Relaxed structures: Mg2CdSnSe4

The Mg and Cd atoms of Mg2CdSnSe4 were arranged in different patterns on the sites that they share. All patterns used one cell of 16 atoms with 6 of these sites, and the atoms and the lattice relaxed.

Mg2CdSnSe4 (Pmm2), relaxed in r2SCAN (VASP):
{"group": "Pmm2", "cell": {"a": 3.989, "b": 5.711, "c": 8.062}, "sites": [["Cd", "1b", 0, 0.5, 0.2467], ["Mg", "1b", 0, 0.5, 0.7591], ["Mg", "1c", 0.5, 0, 0.9972], ["Se", "1a", 0, 0, 0.2254], ["Se", "1a", 0, 0, 0.7671], ["Se", "1d", 0.5, 0.5, 0.5124], ["Se", "1d", 0.5, 0.5, 0.9914], ["Sn", "1c", 0.5, 0, 0.5007]]}

Mg2CdSnSe4 (Pmmm), relaxed in r2SCAN (VASP):
{"group": "Pmmm", "cell": {"a": 4.021, "b": 5.736, "c": 8.016}, "sites": [["Cd", "1c", 0, 0, 0.5], ["Mg", "2t", 0.5, 0.5, 0.2557], ["Se", "1e", 0, 0.5, 0], ["Se", "1g", 0, 0.5, 0.5], ["Se", "2s", 0.5, 0, 0.2615], ["Sn", "1a", 0, 0, 0]]}

Mg2CdSnSe4 (Pmmm), relaxed in PBEsol (VASP):
{"group": "Pmmm", "cell": {"a": 3.997, "b": 5.688, "c": 7.952}, "sites": [["Cd", "1c", 0, 0, 0.5], ["Mg", "2t", 0.5, 0.5, 0.2551], ["Se", "1e", 0, 0.5, 0], ["Se", "1g", 0, 0.5, 0.5], ["Se", "2s", 0.5, 0, 0.2614], ["Sn", "1a", 0, 0, 0]]}

Mg2CdSnSe4 (Fmmm), relaxed in PBEsol (VASP):
{"group": "Fmmm", "cell": {"a": 7.933, "b": 11.359, "c": 15.966}, "sites": [["Cd", "8i", 0, 0, 0.3782], ["Mg", "8e", 0.25, 0.25, 0], ["Mg", "8i", 0, 0, 0.123], ["Se", "8d", 0.25, 0, 0.25], ["Se", "8g", 0.2456, 0, 0], ["Se", "16m", 0, 0.2432, 0.1154], ["Sn", "8f", 0.25, 0.25, 0.25]]}

Mg2CdSnSe4 (C2), relaxed in PBEsol (VASP):
{"group": "C2", "cell": {"a": 7.964, "b": 15.923, "c": 6.937, "beta": 124.99}, "sites": [["Cd", "2a", 0, 0.4982, 0], ["Cd", "2b", 0, 0.6224, 0.5], ["Mg", "2a", 0, 0.9979, 0], ["Mg", "2b", 0, 0.1207, 0.5], ["Mg", "2b", 0, 0.379, 0.5], ["Mg", "2b", 0, 0.8752, 0.5], ["Se", "4c", 0.2403, 0.1152, 0.9881], ["Se", "4c", 0.2415, 0.9971, 0.4885], ["Se", "4c", 0.2462, 0.2513, 0.5], ["Se", "4c", 0.2467, 0.8805, 0.0005], ["Sn", "2a", 0, 0.2484, 0], ["Sn", "2a", 0, 0.7482, 0]]}
